Relaxed structures: Sn2AsI

Hydrostatic pressure was applied to Sn2AsI. The atoms and the lattice relaxed at each pressure.

Sn2AsI (R-3m), at 1.5 GPa, relaxed in LDA (GPAW):
{"group": "R-3m", "cell": {"a": 4.19, "c": 21.975}, "sites": [["As", "3b", 0, 0, 0.5], ["I", "3a", 0, 0, 0], ["Sn", "6c", 0, 0, 0.2337]]}

Sn2AsI (R-3m), at 3 GPa, relaxed in LDA (GPAW):
{"group": "R-3m", "cell": {"a": 4.15, "c": 21.808}, "sites": [["As", "3b", 0, 0, 0.5], ["I", "3a", 0, 0, 0], ["Sn", "6c", 0, 0, 0.2341]]}

Sn2AsI (R-3m), at 6 GPa, relaxed in LDA (GPAW):
{"group": "R-3m", "cell": {"a": 4.075, "c": 21.605}, "sites": [["As", "3b", 0, 0, 0.5], ["I", "3a", 0, 0, 0], ["Sn", "6c", 0, 0, 0.2348]]}
